Relaxed structures: Zr2Co2Sn

A uniaxial stress strained Zr2Co2Sn along [001]. Positive strain is tensile. Indices refer to the conventional cell of the ordered crystal (P4/mbm). The atoms and the rest of the lattice relaxed, so that the only stress is the imposed one.

Zr2Co2Sn (P4/mbm), relaxed in PBEsol (VASP):
{"group": "P4/mbm", "cell": {"a": 7.079, "c": 3.269}, "sites": [["Co", "4h", 0.1273, 0.3727, 0.5], ["Sn", "2b", 0, 0, 0.5], ["Zr", "4g", 0.1687, 0.6687, 0]]}

Zr2Co2Sn (P4/mbm), relaxed in BEEF-vdW (VASP):
{"group": "P4/mbm", "cell": {"a": 7.199, "c": 3.311}, "sites": [["Co", "4h", 0.1275, 0.3725, 0.5], ["Sn", "2b", 0, 0, 0.5], ["Zr", "4g", 0.1682, 0.6682, 0]]}

Zr2Co2Sn (P4/mbm), -1.5% uniaxial strain along [001], relaxed in r2SCAN (VASP):
{"group": "P4/mbm", "cell": {"a": 7.196, "c": 3.224}, "sites": [["Co", "4h", 0.128, 0.372, 0.5], ["Sn", "2b", 0, 0, 0.5], ["Zr", "4g", 0.1671, 0.6671, 0]]}

Zr2Co2Sn (P4/mbm), -1.5% uniaxial strain along [001], relaxed in PBEsol (VASP):
{"group": "P4/mbm", "cell": {"a": 7.117, "c": 3.22}, "sites": [["Co", "4h", 0.1274, 0.3726, 0.5], ["Sn", "2b", 0, 0, 0.5], ["Zr", "4g", 0.1681, 0.6681, 0]]}

Zr2Co2Sn (P4/mbm), -1.5% uniaxial strain along [001], relaxed in BEEF-vdW (VASP):
{"group": "P4/mbm", "cell": {"a": 7.239, "c": 3.262}, "sites": [["Co", "4h", 0.1275, 0.3725, 0.5], ["Sn", "2b", 0, 0, 0.5], ["Zr", "4g", 0.1677, 0.6677, 0]]}

Zr2Co2Sn (P4/mbm), +1.5% uniaxial strain along [001], relaxed in r2SCAN (VASP):
{"group": "P4/mbm", "cell": {"a": 7.117, "c": 3.323}, "sites": [["Co", "4h", 0.1279, 0.3721, 0.5], ["Sn", "2b", 0, 0, 0.5], ["Zr", "4g", 0.1681, 0.6681, 0]]}

Zr2Co2Sn (P4/mbm), +1.5% uniaxial strain along [001], relaxed in PBEsol (VASP):
{"group": "P4/mbm", "cell": {"a": 7.04, "c": 3.318}, "sites": [["Co", "4h", 0.1272, 0.3728, 0.5], ["Sn", "2b", 0, 0, 0.5], ["Zr", "4g", 0.1694, 0.6694, 0]]}

Zr2Co2Sn (P4/mbm), +1.5% uniaxial strain along [001], relaxed in BEEF-vdW (VASP):
{"group": "P4/mbm", "cell": {"a": 7.16, "c": 3.361}, "sites": [["Co", "4h", 0.1274, 0.3726, 0.5], ["Sn", "2b", 0, 0, 0.5], ["Zr", "4g", 0.1688, 0.6688, 0]]}

Zr2Co2Sn (P4/mbm), +3% uniaxial strain along [001], relaxed in r2SCAN (VASP):
{"group": "P4/mbm", "cell": {"a": 7.079, "c": 3.372}, "sites": [["Co", "4h", 0.1278, 0.3722, 0.5], ["Sn", "2b", 0, 0, 0.5], ["Zr", "4g", 0.1688, 0.6688, 0]]}

Zr2Co2Sn (P4/mbm), +3% uniaxial strain along [001], relaxed in PBEsol (VASP):
{"group": "P4/mbm", "cell": {"a": 7.002, "c": 3.367}, "sites": [["Co", "4h", 0.1271, 0.3729, 0.5], ["Sn", "2b", 0, 0, 0.5], ["Zr", "4g", 0.17, 0.67, 0]]}

Zr2Co2Sn (P4/mbm), +3% uniaxial strain along [001], relaxed in BEEF-vdW (VASP):
{"group": "P4/mbm", "cell": {"a": 7.122, "c": 3.411}, "sites": [["Co", "4h", 0.1273, 0.3727, 0.5], ["Sn", "2b", 0, 0, 0.5], ["Zr", "4g", 0.1695, 0.6695, 0]]}

Zr2Co2Sn (P4/mbm), +3% uniaxial strain along [001], other dimensions held, relaxed in r2SCAN (VASP):
{"group": "P4/mbm", "cell": {"a": 7.156, "c": 3.372}, "sites": [["Co", "4h", 0.1277, 0.3723, 0.5], ["Sn", "2b", 0, 0, 0.5], ["Zr", "4g", 0.1679, 0.6679, 0]]}

Zr2Co2Sn (P4/mbm), +3% uniaxial strain along [001], other dimensions held, relaxed in PBEsol (VASP):
{"group": "P4/mbm", "cell": {"a": 7.079, "c": 3.367}, "sites": [["Co", "4h", 0.1269, 0.3731, 0.5], ["Sn", "2b", 0, 0, 0.5], ["Zr", "4g", 0.1693, 0.6693, 0]]}

Zr2Co2Sn (P4/mbm), +3% uniaxial strain along [001], other dimensions held, relaxed in BEEF-vdW (VASP):
{"group": "P4/mbm", "cell": {"a": 7.199, "c": 3.411}, "sites": [["Co", "4h", 0.1272, 0.3728, 0.5], ["Sn", "2b", 0, 0, 0.5], ["Zr", "4g", 0.1686, 0.6686, 0]]}
